Computed properties of MgNbCu4 (F-43m)

This crystal was derived from MgZrCu4 (F-43m) by replacing Zr by Nb.

How was it computed?
Structure relaxed by r2SCAN in our DFT code. Relaxed separately: PBEsol (our DFT code).

Computing times, on virtual CPUs of a shared Intel Xeon server
Method | k-points | One run
r2SCAN (our DFT code) | 9×9×9 | 48 s on 1 CPU
PBEsol (our DFT code) | 9×9×9 | 50 s on 1 CPU
r2SCAN-L (VASP) | 9×9×9 | not given
r2SCAN+SOC (our DFT code) | 9×9×9 | 2.2 min on 1 CPU
HSE06 (our DFT code) | 7×7×7 | 93 s on 4 CPUs
One run is the wall time to compute the 6-atom cell from scratch, at fixed geometry with those k-points, plus any analysis of its bands, orbitals and charges, which differs between methods.

The plasma energy is the unscreened one, from the bands' slopes on the Fermi surface, which was sampled on a fine grid of its own, and not on the k-mesh. It is not the plasmon's energy, which is shifted by transitions between bands. Among metals that have been measured, Drude fits to optical data mostly come within 10% of such values for simple and noble metals. They are up to about 40% lower for transition metals and their compounds, and lower still for strongly correlated ones. The resistivity is only the part that phonons cause in a perfect, ordered crystal, by the Boltzmann equation with harmonic phonons and no thermal expansion. In tests, half of 74 compounds measured 1.1 to 2 times r2SCAN's value, or 1.2 to 2.1 times PBEsol's, in part from their defects. A quarter measured more, carbides often several times as much, and a few about a third less than was computed.

Where are the atoms?
The crystal is cubic (F-43m). Its primitive cell in JSON:
{"lattice_angstrom": [[0.0, 3.4476, 3.4476], [3.4476, 0.0, 3.4476], [3.4476, 3.4476, 0.0]], "species": ["Mg", "Cu", "Cu", "Cu", "Cu", "Nb"], "fractional": [[0.0, 0.0, 0.0], [0.3751, 0.8747, 0.3751], [0.3751, 0.3751, 0.8747], [0.3751, 0.3751, 0.3751], [0.8747, 0.3751, 0.3751], [0.75, 0.75, 0.75]]}

What does the calculation predict?
Method | Formation energy (eV/atom) | Volume per atom (Å³) | Resistivity from phonons at 300 K (mean over directions), in μΩ cm | Drude plasma energy (mean over directions), in eV
r2SCAN | 0.076 | 13.66 | 44.5 | 3.37
PBEsol | 0.071 | 13.47 | 44.4 | 3.30

It has no band gap in r2SCAN. It has none in HSE06 either.

What is known of its stability?
At 0 K, r2SCAN finds no imaginary vibration in a supercell of 48 atoms. In r2SCAN it is unstable against its elements.